Relaxed structures: AgGaO2

Films of AgGaO2 with (11-20) faces were cut to different thicknesses. Each has the bulk's composition, and bare surfaces. Indices refer to the conventional cell of the ordered crystal (P3m1). The in-plane lattice was held at the bulk's, and all atoms relaxed.

AgGaO2 (P3m1), relaxed in PBE (Quantum ESPRESSO):
{"group": "P3m1", "cell": {"a": 3.199, "c": 6.299}, "sites": [["Ag", "1b", "1/3", "2/3", 0.5255], ["Ga", "1a", 0, 0, 0.0229], ["O", "1a", 0, 0, 0.3041], ["O", "1b", "1/3", "2/3", 0.9082]]}

The (11-20) surface of AgGaO2 (P3m1), 4.8 Å film, relaxed in PBE (Quantum ESPRESSO) (doubtful: the cells may differ in a second way, such as a distortion that only some of them made, so their differences needn't come from the stated change):
12
Lattice="6.2993 0 0 0 5.5402 0 0 0 16.2023" pbc="T T F"
O 4.354 4.726 5.991
Ag 2.632 3.575 6.358
O 0.786 2.538 6.547
Ga 5.713 3.818 6.723
Ag 3.66 0.221 8.101
Ga 0.258 1.502 8.101
O 4.946 2.583 8.101
O 0.188 5.162 8.101
Ga 5.713 3.818 9.479
O 0.786 2.538 9.655
Ag 2.632 3.575 9.844
O 4.354 4.726 10.211

The (11-20) surface of AgGaO2 (P3m1), 6.4 Å film, relaxed in PBE (Quantum ESPRESSO) (doubtful: the cells may differ in a second way, such as a distortion that only some of them made, so their differences needn't come from the stated change):
16
Lattice="6.2993 0 0 0 5.5402 0 0 0 17.8034" pbc="T T F"
O 4.303 4.798 6.189
Ag 2.6 3.616 6.524
O 0.765 2.593 6.649
Ga 5.617 3.801 6.887
O 4.743 2.325 7.833
Ga 0.101 1.444 8.009
O 0.446 5.118 8.043
Ag 3.338 0.312 8.177
Ag 3.338 3.082 9.626
O 0.446 2.348 9.76
Ga 0.101 4.214 9.794
O 4.743 5.095 9.97
Ga 5.617 1.031 10.917
O 0.765 5.363 11.155
Ag 2.6 0.846 11.279
O 4.303 2.028 11.614

The (11-20) surface of AgGaO2 (P3m1), 8.0 Å film, relaxed in PBE (Quantum ESPRESSO) (doubtful: the cells may differ in a second way, such as a distortion that only some of them made, so their differences needn't come from the stated change):
20
Lattice="6.2993 0 0 0 5.5402 0 0 0 19.4045" pbc="T T F"
O 4.351 4.525 5.956
Ag 2.671 3.357 6.37
O 0.776 2.465 6.597
Ga 5.731 3.805 6.87
Ag 3.577 0.597 7.571
Ga 0.305 1.458 8.152
O 0.032 5.14 8.164
O 5.134 2.703 8.348
O 1.31 1.752 9.702
Ag 2.382 3.585 9.702
Ga 5.322 4.168 9.702
O 3.766 5.183 9.702
O 5.134 2.703 11.057
O 0.032 5.14 11.24
Ga 0.305 1.458 11.252
Ag 3.577 0.597 11.833
Ga 5.731 3.805 12.534
O 0.776 2.465 12.808
Ag 2.671 3.357 13.035
O 4.351 4.525 13.449

The (11-20) surface of AgGaO2 (P3m1), 9.6 Å film, relaxed in PBE (Quantum ESPRESSO) (doubtful: the cells may differ in a second way, such as a distortion that only some of them made, so their differences needn't come from the stated change):
24
Lattice="6.2993 0 0 0 5.5402 0 0 0 21.0057" pbc="T T F"
O 4.388 4.746 5.939
Ag 2.672 3.612 6.382
O 0.834 2.647 6.67
Ga 5.659 3.84 6.808
Ag 3.472 0.426 7.835
O 4.818 2.419 7.838
Ga 0.149 1.533 8.054
O 0.322 5.199 8.112
Ag 2.98 2.786 9.468
Ga 5.983 4.311 9.726
O 4.221 4.757 9.719
O 0.521 2.505 9.788
O 0.521 5.275 11.218
Ga 5.983 1.541 11.279
O 4.221 1.987 11.287
Ag 2.98 0.016 11.538
O 0.322 2.429 12.894
Ga 0.149 4.303 12.951
Ag 3.472 3.196 13.17
O 4.818 5.189 13.168
Ga 5.659 1.069 14.197
O 0.834 5.417 14.336
Ag 2.672 0.842 14.624
O 4.388 1.976 15.067
